Relaxed structures: InAlSb2

Biaxial strain was applied to InAlSb2 in the (100) plane. Positive strain is tensile. Indices refer to the conventional cell of the ordered crystal (Cm). The atoms and the rest of the lattice relaxed, so that the only stress is the imposed one.

InAlSb2 (Cm), -1% biaxial strain in the (100) plane, relaxed in PBE (Quantum ESPRESSO):
{"group": "Cm", "cell": {"a": 6.454, "b": 5.688, "c": 6.342, "beta": 117.9}, "sites": [["Al", "2a", 0.0039, 0.5, 0.897], ["In", "2a", 0.4892, 0, 0.356], ["Sb", "2a", 0.0381, 0, 0.5271], ["Sb", "2a", 0.4689, 0.5, 0.9699]]}

InAlSb2 (Cm), -0.5% biaxial strain in the (100) plane, relaxed in PBE (Quantum ESPRESSO):
{"group": "Cm", "cell": {"a": 6.442, "b": 5.717, "c": 6.374, "beta": 118.26}, "sites": [["Al", "2a", 0.0045, 0.5, 0.9018], ["In", "2a", 0.4886, 0, 0.3585], ["Sb", "2a", 0.0388, 0, 0.5237], ["Sb", "2a", 0.4681, 0.5, 0.9661]]}

InAlSb2 (Cm), +0.5% biaxial strain in the (100) plane, relaxed in PBE (Quantum ESPRESSO):
{"group": "Cm", "cell": {"a": 6.42, "b": 5.774, "c": 6.438, "beta": 118.84}, "sites": [["Al", "2a", 0.0055, 0.5, 0.9095], ["In", "2a", 0.4875, 0, 0.3624], ["Sb", "2a", 0.0408, 0, 0.5187], ["Sb", "2a", 0.4662, 0.5, 0.9594]]}

InAlSb2 (Cm), +1% biaxial strain in the (100) plane, relaxed in PBE (Quantum ESPRESSO):
{"group": "Cm", "cell": {"a": 6.403, "b": 5.803, "c": 6.47, "beta": 119.09}, "sites": [["Al", "2a", 0.006, 0.5, 0.9137], ["In", "2a", 0.4867, 0, 0.3642], ["Sb", "2a", 0.0424, 0, 0.5167], ["Sb", "2a", 0.4649, 0.5, 0.9555]]}

InAlSb2 (Cm), +1% biaxial strain in the (100) plane, other dimensions held, relaxed in PBE (Quantum ESPRESSO):
{"group": "Cm", "cell": {"a": 6.445, "b": 5.803, "c": 6.47, "beta": 118.8}, "sites": [["Al", "2a", 0.0055, 0.5, 0.9096], ["In", "2a", 0.4871, 0, 0.3617], ["Sb", "2a", 0.0418, 0, 0.5202], ["Sb", "2a", 0.4656, 0.5, 0.9585]]}
